Relaxed structures: Pd5Ni4

In Pd5Ni4, the spins of the Ni atoms were started parallel, alternating in sign from one plane of Ni to the next, or absent. Indices refer to the conventional cell of the ordered crystal (Immm). On the cubic axes of the simpler crystal in which Ni and Pd aren't told apart, (100) is of the type {110}. The atoms, the lattice and the sizes of the moments relaxed in each state.

Pd5Ni4 (Immm), spins ferromagnetic, relaxed in r2SCAN (VASP):
{"group": "Immm", "cell": {"a": 2.717, "b": 8.085, "c": 10.892}, "sites": [["Ni", "8l", 0, 0.3266, 0.3343], ["Pd", "2a", 0, 0, 0], ["Pd", "4g", 0, 0.3309, 0], ["Pd", "4i", 0, 0, 0.3164]]}

Pd5Ni4 (Immm), spins ferromagnetic, relaxed in PBEsol (VASP):
{"group": "Immm", "cell": {"a": 2.669, "b": 7.996, "c": 10.837}, "sites": [["Ni", "8l", 0, 0.3271, 0.3321], ["Pd", "2a", 0, 0, 0], ["Pd", "4g", 0, 0.3304, 0], ["Pd", "4i", 0, 0, 0.3194]]}

Pd5Ni4 (Immm), spins alternating (100) planes, relaxed in r2SCAN (VASP):
{"group": "Immm", "cell": {"a": 2.718, "b": 8.081, "c": 10.931}, "sites": [["Ni", "8l", 0, 0.3301, 0.3351], ["Pd", "2a", 0, 0, 0], ["Pd", "4g", 0, 0.3306, 0], ["Pd", "4i", 0, 0, 0.3169]]}

Pd5Ni4 (Immm), spins alternating (100) planes, relaxed in PBEsol (VASP):
{"group": "Immm", "cell": {"a": 2.681, "b": 8.0, "c": 10.763}, "sites": [["Ni", "8l", 0, 0.3287, 0.3334], ["Pd", "2a", 0, 0, 0], ["Pd", "4g", 0, 0.3307, 0], ["Pd", "4i", 0, 0, 0.319]]}

Pd5Ni4 (Immm), no spin, relaxed in r2SCAN (VASP):
{"group": "Immm", "cell": {"a": 2.73, "b": 8.197, "c": 10.499}, "sites": [["Ni", "8l", 0, 0.3252, 0.3319], ["Pd", "2a", 0, 0, 0], ["Pd", "4g", 0, 0.3305, 0], ["Pd", "4i", 0, 0, 0.3163]]}

Pd5Ni4 (Immm), no spin, relaxed in PBEsol (VASP):
{"group": "Immm", "cell": {"a": 2.682, "b": 8.03, "c": 10.678}, "sites": [["Ni", "8l", 0, 0.3272, 0.332], ["Pd", "2a", 0, 0, 0], ["Pd", "4g", 0, 0.3303, 0], ["Pd", "4i", 0, 0, 0.3192]]}
